Relaxed structures: Zn2GeSiP4

In Zn2GeSiP4, a fraction x of the Zn atoms was replaced by Mg. Every composition used one cell of 8 atoms with 2 of these sites, and the atoms and the lattice relaxed.

Zn2GeSiP4 (I-4), relaxed in PBEsol+U (VASP):
{"group": "I-4", "cell": {"a": 5.381, "c": 10.551}, "sites": [["Ge", "2b", 0, 0, 0.5], ["P", "8g", 0.2427, 0.2563, 0.3723], ["Si", "2c", 0, 0.5, 0.25], ["Zn", "2a", 0, 0, 0], ["Zn", "2d", 0, 0.5, 0.75]]}

Zn2GeSiP4 (I-4), relaxed in r2SCAN+D3(BJ)-ATM (our DFT code):
{"group": "I-4", "cell": {"a": 5.392, "c": 10.557}, "sites": [["Ge", "2b", 0, 0, 0.5], ["P", "8g", 0.2398, 0.2562, 0.3723], ["Si", "2c", 0, 0.5, 0.25], ["Zn", "2a", 0, 0, 0], ["Zn", "2d", 0, 0.5, 0.75]]}

MgZnGeSiP4 (I-4), relaxed in PBEsol+U (VASP):
{"group": "I-4", "cell": {"a": 5.525, "c": 10.598}, "sites": [["Ge", "2b", 0, 0, 0.5], ["Mg", "2a", 0, 0, 0], ["P", "8g", 0.2282, 0.2456, 0.3673], ["Si", "2c", 0, 0.5, 0.25], ["Zn", "2d", 0, 0.5, 0.75]]}

MgZnGeSiP4 (I-4), relaxed in r2SCAN+D3(BJ)-ATM (our DFT code):
{"group": "I-4", "cell": {"a": 5.524, "c": 10.596}, "sites": [["Ge", "2b", 0, 0, 0.5], ["Mg", "2a", 0, 0, 0], ["P", "8g", 0.2267, 0.2473, 0.3682], ["Si", "2c", 0, 0.5, 0.25], ["Zn", "2d", 0, 0.5, 0.75]]}

MgZnGeSiP4 (I-4), relaxed in LDA (CP2K):
{"group": "I-4", "cell": {"a": 5.487, "c": 10.531}, "sites": [["Ge", "2b", 0, 0, 0.5], ["Mg", "2a", 0, 0, 0], ["P", "8g", 0.227, 0.2451, 0.3677], ["Si", "2c", 0, 0.5, 0.25], ["Zn", "2d", 0, 0.5, 0.75]]}

Mg2GeSiP4 (I-4), relaxed in PBEsol+U (VASP):
{"group": "I-4", "cell": {"a": 5.751, "c": 10.305}, "sites": [["Ge", "2b", 0, 0, 0.5], ["Mg", "2a", 0, 0, 0], ["Mg", "2d", 0, 0.5, 0.75], ["P", "8g", 0.2136, 0.256, 0.3717], ["Si", "2c", 0, 0.5, 0.25]]}

Mg2GeSiP4 (I-4), relaxed in r2SCAN+D3(BJ)-ATM (our DFT code):
{"group": "I-4", "cell": {"a": 5.727, "c": 10.343}, "sites": [["Ge", "2b", 0, 0, 0.5], ["Mg", "2a", 0, 0, 0], ["Mg", "2d", 0, 0.5, 0.75], ["P", "8g", 0.2139, 0.256, 0.3718], ["Si", "2c", 0, 0.5, 0.25]]}
